Co2NiAl6 (P-3m1)

This crystal was modelled from Co2NiSi6 (P-3m1; itself made from CoSi2 by substitution) by replacing Si by Al.

How was it computed?
Structure relaxed by PBE in the program VASP. Relaxed separately: the machine-learned potential SevenNet-0 and PBEsol (GPAW).

Computing times, on virtual CPUs of a shared server
Method | k-points | One run
PBE (VASP) | 10×10×4 | not given
PBEsol (GPAW) | 10×10×4 | 6.6 min on 2 CPUs
MS2 (GPAW) | 10×10×4 | 19 min on 4 CPUs
SevenNet-0 | n/a | under 1 s on 1 CPU
One run is the wall time to compute the 9-atom cell from scratch, at fixed geometry with those k-points, plus any analysis of its bands, orbitals and charges, which differs between methods.

The density of states is a broadened average over interpolated bands, and can be 20% or more from the value at the Fermi level itself. The properties listed below are for a state with no moment on Co or Ni.

Where are the atoms?
The crystal is trigonal, P-3m1 (No. 164), with a = 4.001 Å, c = 9.842 Å. Its sites are Al 2c (0, 0, 0.252), 2d (1/3, 2/3, 0.086), 2d (2/3, 1/3, 0.417); Co 2d (1/3, 2/3, 0.334); Ni 1a (0, 0, 0).

What is known of its stability?
At 0 K, local-orbital LDA in the program SIESTA finds no imaginary vibration at the zone centre.

What does the calculation predict?
Property | PBE | SevenNet-0 | PBEsol
Formation energy (eV/atom) | −0.347 | −0.452 | −0.326
Volume per atom (Å³) | 15.16 | 14.93 | 14.84
Bulk modulus (GPa) | n/a | 132 | n/a
Density of states at E_F (states/eV per atom) | 0.61 | n/a | 0.60
Highest phonon at Γ (cm⁻¹) | n/a | 300 | n/a

It has no band gap in PBE.